Relaxed structures: YAl3B2N6

In YAl3B2N6, every Y atom was replaced by Sc, As or In. Each began in the structure of YAl3B2N6, and the atoms and the lattice relaxed within its symmetry.

YAl3B2N6 (Cm), unstable to distortion according to a learned potential, relaxed in PBEsol (GPAW):
{"group": "Cm", "cell": {"a": 12.12, "b": 2.82, "c": 7.891, "beta": 109.63}, "sites": [["Al", "2a", 0.1814, 0.5, 0.3017], ["Al", "2a", 0.1994, 0.5, 0.9927], ["Al", "2a", 0.3024, 0, 0.6993], ["B", "2a", 0.3796, 0, 0.2686], ["B", "2a", 0.4994, 0.5, 0.9559], ["N", "2a", 0.0511, 0.5, 0.0449], ["N", "2a", 0.1932, 0.5, 0.7607], ["N", "2a", 0.1979, 0, 0.4568], ["N", "2a", 0.259, 0, 0.1447], ["N", "2a", 0.4175, 0.5, 0.7758], ["N", "2a", 0.4283, 0.5, 0.3305], ["Y", "2a", 0.0575, 0, 0.6017]]}

YAl3B2N6 (Cm), unstable to distortion according to a learned potential, relaxed in r2SCAN (VASP):
{"group": "Cm", "cell": {"a": 12.278, "b": 2.819, "c": 7.873, "beta": 110.16}, "sites": [["Al", "2a", 0.1811, 0.5, 0.3022], ["Al", "2a", 0.2, 0.5, 0.9951], ["Al", "2a", 0.3017, 0, 0.7008], ["B", "2a", 0.3784, 0, 0.2673], ["B", "2a", 0.4993, 0.5, 0.9536], ["N", "2a", 0.0535, 0.5, 0.043], ["N", "2a", 0.1947, 0.5, 0.7644], ["N", "2a", 0.1979, 0, 0.4562], ["N", "2a", 0.2584, 0, 0.1454], ["N", "2a", 0.4152, 0.5, 0.7753], ["N", "2a", 0.4279, 0.5, 0.329], ["Y", "2a", 0.0586, 0, 0.6013]]}

ScAl3B2N6 (Cm), unstable to distortion according to a learned potential, relaxed in r2SCAN (VASP):
{"group": "Cm", "cell": {"a": 11.948, "b": 2.799, "c": 7.805, "beta": 109.97}, "sites": [["Al", "2a", 0.1781, 0.5, 0.2975], ["Al", "2a", 0.2013, 0.5, 0.9907], ["Al", "2a", 0.3041, 0, 0.6914], ["B", "2a", 0.3794, 0, 0.2854], ["B", "2a", 0.4989, 0.5, 0.9503], ["N", "2a", 0.0516, 0.5, 0.0432], ["N", "2a", 0.188, 0.5, 0.7549], ["N", "2a", 0.1925, 0, 0.4516], ["N", "2a", 0.2628, 0, 0.1425], ["N", "2a", 0.4174, 0.5, 0.7683], ["N", "2a", 0.4259, 0.5, 0.3567], ["Sc", "2a", 0.0667, 0, 0.6008]]}

InAl3B2N6 (Cm), unstable to distortion according to a learned potential, relaxed in PBEsol (GPAW):
{"group": "Cm", "cell": {"a": 14.517, "b": 2.792, "c": 7.993, "beta": 120.04}, "sites": [["Al", "2a", 0.1997, 0.5, 0.1374], ["Al", "2a", 0.3097, 0, 0.6023], ["Al", "2a", 0.3125, 0, 0.9133], ["B", "2a", 0.1287, 0.5, 0.561], ["B", "2a", 0.4968, 0.5, 0.9243], ["In", "2a", 0.4144, 0.5, 0.3567], ["N", "2a", 0.0782, 0, 0.5157], ["N", "2a", 0.1061, 0, 0.0385], ["N", "2a", 0.2448, 0.5, 0.6674], ["N", "2a", 0.3022, 0, 0.3684], ["N", "2a", 0.3066, 0.5, 0.0553], ["N", "2a", 0.4335, 0, 0.8598]]}

ScAl3B2N6 (Cm), held on the lattice of YAl3B2N6, relaxed in PBEsol (GPAW):
{"group": "Cm", "cell": {"a": 12.125, "b": 2.82, "c": 7.89, "beta": 109.64}, "sites": [["Al", "2a", 0.18, 0.5, 0.2961], ["Al", "2a", 0.2014, 0.5, 0.9889], ["Al", "2a", 0.3047, 0, 0.6917], ["B", "2a", 0, 0, 0.9502], ["B", "2a", 0.3782, 0, 0.2888], ["N", "2a", 0.0528, 0.5, 0.0405], ["N", "2a", 0.1852, 0.5, 0.751], ["N", "2a", 0.1919, 0, 0.4515], ["N", "2a", 0.2637, 0, 0.1437], ["N", "2a", 0.4154, 0.5, 0.7732], ["N", "2a", 0.4237, 0.5, 0.3608], ["Sc", "2a", 0.0697, 0, 0.5968]]}
